Monoclinic Rb2Na2Li2SbP from first principles

Rb2Na2Li2SbP was derived from RbNaCuP (P21/m) by replacing 50% of the P by Sb in an ordered pattern, then replacing Cu by Li.

How was it computed?
Structure relaxed by PBEsol in the program GPAW. Also run on that structure: the hybrid HSE06 (VASP). Relaxed separately: the machine-learned potential PET-MAD-S 1.6+D3(BJ).

Computing times, on virtual CPUs of a shared Intel Xeon server
Method | k-points | One run
PBEsol (GPAW) | 5×5×4 | 3.5 min on 2 CPUs
B1WC (VASP) | 3×3×2 | not given
HSE06 (VASP) | 3×3×2 | not given
PET-MAD-S 1.6+D3(BJ) | n/a | under 1 s on 1 CPU
One run is the wall time to compute the 8-atom cell from scratch, at fixed geometry with those k-points, plus any analysis of its bands, orbitals and charges, which differs between methods.

An atom moved by 0.9 Å as the cell relaxed, so its bonds may not be those that it was built with. The cell's proportions changed by 57% as it relaxed. Spin-orbit coupling is left out of the properties listed below, though the crystal holds Sb. The formation energy's elemental references include orthorhombic P. Optical values are for the mean permittivity over polarisations, from direct transitions, broadened by 0.1 eV or more, and lack excitons, local fields and phonons. They have a k-mesh of their own (8×8×6), which can leave them a few per cent off. For HSE06 they come from the transitions of PBEsol, all moved by the difference between the direct gaps, which can jump by a few tenths of an eV where that gap changes its k-point or its bands. The onset of absorption is not the band gap. In tests on known crystals, it was typically 23% too low in PBEsol and 8% too low in r2SCAN, but 9% too high with the hybrid HSE06.

Where are the atoms?
The crystal is monoclinic (Pm). Its primitive cell in fractional coordinates:
a, b, c = 7.115, 5.505, 6.423 Å; α, β, γ = 90°, 95.44°, 90°
Na 0.8782 0.75 0.5453
Na 0.1039 0.25 0.4774
Sb 0.2099 0.75 0.2605
P 0.7952 0.25 0.7371
Li 0.9907 0.4903 0.9819
Li 0.9907 0.0097 0.9819
Rb 0.469 0.75 0.7807
Rb 0.5624 0.25 0.2352

What does the calculation predict?
Band gap (eV): PBEsol gives 0.63, HSE06 gives 1.24
Formation energy (eV/atom): PBEsol gives −0.398, PET-MAD-S 1.6+D3(BJ) gives −0.534
Volume per atom (Å³): PBEsol gives 31.30, PET-MAD-S 1.6+D3(BJ) gives 30.48
Onset of strong absorption (10 per μm), in eV: PBEsol gives 1.76, HSE06 gives 2.30

In PBEsol the gap is indirect; the valence edge is mainly P p and Sb p; the conduction edge is mainly Sb s, P s and Rb s.

What is known of its stability?
At 0 K, PET-MAD-S 1.6+D3(BJ) finds no imaginary vibration in a supercell of 64 atoms.